Relaxed structures: MnCoB2

A uniaxial stress strained MnCoB2 along [100]. Positive strain is tensile. Indices refer to the conventional cell of the ordered crystal (Pmn21). The atoms and the rest of the lattice relaxed, so that the only stress is the imposed one.

MnCoB2 (Pmn21), -0.8% uniaxial strain along [100], spin-polarized, relaxed in PBE (VASP):
{"group": "Pmn2_1", "cell": {"a": 2.997, "b": 5.329, "c": 4.018}, "sites": [["B", "2a", 0, 0.207, 0.6184], ["B", "2a", 0, 0.7255, 0.8817], ["Co", "2a", 0, 0.0797, 0.1222], ["Mn", "2a", 0, 0.5645, 0.3777]]}

MnCoB2 (Pmn21), +0.8% uniaxial strain along [100], spin-polarized, relaxed in PBE (VASP):
{"group": "Pmn2_1", "cell": {"a": 3.046, "b": 5.289, "c": 4.005}, "sites": [["B", "2a", 0, 0.2068, 0.6183], ["B", "2a", 0, 0.7253, 0.8812], ["Co", "2a", 0, 0.0792, 0.1232], ["Mn", "2a", 0, 0.5654, 0.3774]]}

MnCoB2 (Pmn21), +1.6% uniaxial strain along [100], spin-polarized, relaxed in PBE (VASP):
{"group": "Pmn2_1", "cell": {"a": 3.07, "b": 5.27, "c": 3.999}, "sites": [["B", "2a", 0, 0.2067, 0.6183], ["B", "2a", 0, 0.7251, 0.8808], ["Co", "2a", 0, 0.0789, 0.1236], ["Mn", "2a", 0, 0.5658, 0.3772]]}

MnCoB2 (Pmn21), +1.6% uniaxial strain along [100], other dimensions held, spin-polarized, relaxed in PBE (VASP):
{"group": "Pmn2_1", "cell": {"a": 3.07, "b": 5.308, "c": 4.011}, "sites": [["B", "2a", 0, 0.2069, 0.6179], ["B", "2a", 0, 0.7254, 0.8813], ["Co", "2a", 0, 0.0788, 0.1232], ["Mn", "2a", 0, 0.5653, 0.3776]]}
